Computed properties of TaMo2W3 (P4/mmm)

This crystal was derived from TaNb2W3 (P4/mmm) by replacing Nb by Mo.

How was it computed?
r2SCAN: meta-GGA DFT (our DFT code), gave the structure
HSE06: hybrid DFT (our DFT code), relaxed for itself

Computing times, on virtual CPUs of a shared AMD EPYC server
Method | k-points | One run
r2SCAN (our DFT code) | 13×13×4 | 41 s on 1 CPU
SCAN (VASP) | 13×13×4 | not given
HSE06 (our DFT code) | 11×11×3 | 39 s on 4 CPUs
One run is the wall time to compute the 6-atom cell from scratch, at fixed geometry with those k-points, plus any analysis of its bands, orbitals and charges, which differs between methods.

The plasma energy is the unscreened one, from the bands' slopes on the Fermi surface, which was sampled on a fine grid of its own, and not on the k-mesh. It is not the plasmon's energy, which is shifted by transitions between bands. Among metals that have been measured, Drude fits to optical data mostly come within 10% of such values for simple and noble metals. They are up to about 40% lower for transition metals and their compounds, and lower still for strongly correlated ones. The mean over directions is a root mean square. Spin-orbit coupling can matter with Ta and W: in tests on metals with 5d elements, it lowered the plasma energy by 5% typically and 17% at most. The resistivity is only the part that phonons cause in a perfect, ordered crystal, by the Boltzmann equation with harmonic phonons and no thermal expansion. In tests, half of 74 compounds measured 1.1 to 2 times r2SCAN's value, or 1.2 to 2.1 times PBEsol's, in part from their defects. A quarter measured more, carbides often several times as much, and a few about a third less than was computed. Spin-orbit coupling is left out, and can matter with Ta or W: in tests with Ta, W, Re, Ir and Pt, leaving it out put the resistivity 4 to 36% low. The mean over directions is the inverse of the mean conductivity, and is near a polycrystal's value. HSE06 tends to make a metal's bands too wide and its moments too large, so a GGA is often nearer to measurement.

Where are the atoms?
The crystal is tetragonal, P4/mmm (No. 123), with a = 3.181 Å, c = 9.558 Å. Its sites are Mo 2g (0, 0, 0.335); Ta 1a (0, 0, 0); W 1d (1/2, 1/2, 1/2), 2h (1/2, 1/2, 0.172).

What does the calculation predict?
Formation energy (eV/atom): r2SCAN gives −0.064, HSE06 gives −0.076
Volume per atom (Å³): r2SCAN gives 16.12, HSE06 gives 15.98
Resistivity from phonons at 300 K (mean over directions), in μΩ cm: r2SCAN gives 5.63
Drude plasma energy (mean over directions), in eV: r2SCAN gives 6.80

It has no band gap in r2SCAN, and the states at the Fermi level are mainly W d and Mo d. It has none in HSE06 either. VdW-DF2 in the program VASP disagrees on the volume per atom, giving 17.31 Å³.

What is known of its stability?
At 0 K, r2SCAN finds no imaginary vibration in a supercell of 192 atoms.